Relaxed structures: Sb2S2BrI

Sheets with different numbers of (010) layers were taken from layered Sb2S2BrI, stacked as in the bulk. Indices refer to the conventional cell of the ordered crystal (Pmn21). Each sheet stands free in vacuum, and its atoms and in-plane lattice relaxed.

A sheet of Sb2S2BrI (Pmn21), 1 layer, relaxed in PBE+D3(BJ) (VASP):
12
Lattice="4.008 0 0 0 9.9163 0 0 0 19.9216" pbc="T T F"
S 0 0.536 6.516
Sb 2.004 8.716 6.889
Br 2.004 3.141 7.859
I 0 6.527 7.868
Sb 0 1.369 8.9
S 2.004 9.46 9.227
S 0 4.502 10.694
Sb 2.004 6.327 11.021
I 2.004 1.569 12.054
Br 0 8.099 12.062
Sb 0 3.758 13.032
S 2.004 5.495 13.406

A sheet of Sb2S2BrI (Pmn21), 2 layers, relaxed in PBE+D3(BJ) (VASP):
24
Lattice="4.0013 0 0 0 9.8816 0 0 0 28.287" pbc="T T F"
S 0 0.536 6.505
Sb 2.001 8.678 6.886
Br 2.001 3.152 7.869
I 0 6.498 7.866
Sb 0 1.368 8.89
S 2.001 9.421 9.226
S 0 4.488 10.748
Sb 2.001 6.249 11.038
I 2.001 1.632 11.949
Br 0 8.107 12.158
Sb 0 3.706 13.134
S 2.001 5.453 13.415
S 0 0.512 14.872
Sb 2.001 8.647 15.153
Br 2.001 3.166 16.129
I 0 6.573 16.338
Sb 0 1.308 17.249
S 2.001 9.429 17.539
S 0 4.481 19.061
Sb 2.001 6.309 19.397
I 2.001 1.557 20.421
Br 0 8.092 20.418
Sb 0 3.738 21.401
S 2.001 5.477 21.782
